Crystal record: Ti3Ir2CoInGaAl (Pm)

This crystal was derived from Ti3Ir2CoGa2Al (Amm2) by replacing 50% of the Ga by In in an ordered pattern.

VASP relaxed the cell in PBEsol, with PBE PAW potentials (Al, Ti_sv, Co, Ga_d, In_d, Ir), a 450 eV cutoff, Gaussian smearing of 0.1 eV. That geometry also served for r2SCAN (GPAW) and MS-PBEl (VASP). A copy was also relaxed with the machine-learned potential MACE-MPA-0.

Computing times, on virtual CPUs of a shared Intel Xeon server
Method | k-points | One run
PBEsol (VASP) | 12×6×6 | not given
r2SCAN (GPAW) | 12×6×6 | 29 min on 8 CPUs
MS-PBEl (VASP) | 12×6×6 | not given
MACE-MPA-0 | n/a | under 1 s on 1 CPU
One run is the wall time to compute the 9-atom cell from scratch, at fixed geometry with those k-points, plus any analysis of its bands, orbitals and charges, which differs between methods.

MS-PBEl is a meta-GGA “made simple”, meant for molecules on metals. The density of states is a broadened average over interpolated bands, and can be 20% or more from the value at the Fermi level itself. The spins were started parallel, and another order may lie lower.

Property | Method and value
Formation energy (eV/atom) | PBEsol gives −0.659, MACE-MPA-0 gives −0.645
Spin moment per atom (μB) | PBEsol gives 0.03, r2SCAN gives 0.04, MS-PBEl gives 0.04
Volume per atom (Å³) | PBEsol gives 14.90, MACE-MPA-0 gives 15.40
Bulk modulus (GPa) | MACE-MPA-0 gives 148
Density of states within 0.4 eV of E_F (states/eV per atom) | PBEsol gives 0.61, r2SCAN gives 0.46, MS-PBEl gives 0.48

It has no band gap in PBEsol.

At 0 K, MACE-MPA-0 finds no imaginary vibration in a supercell of 36 atoms.

The crystal is monoclinic, Pm (No. 6), with a = 7.191 Å, b = 2.966 Å, c = 7.222 Å, β = 119.4°. Its sites are Al 1b (0.993, 1/2, 0.349); Ti 1a (0.005, 0, 0.014), 1a (0.604, 0, 0.227), 1a (0.372, 0, 0.627); Co 1a (0.032, 0, 0.629); In 1b (0.732, 1/2, 0.622); Ga 1b (0.275, 1/2, 0.904); Ir 1b (0.667, 1/2, 0.967), 1b (0.320, 1/2, 0.289).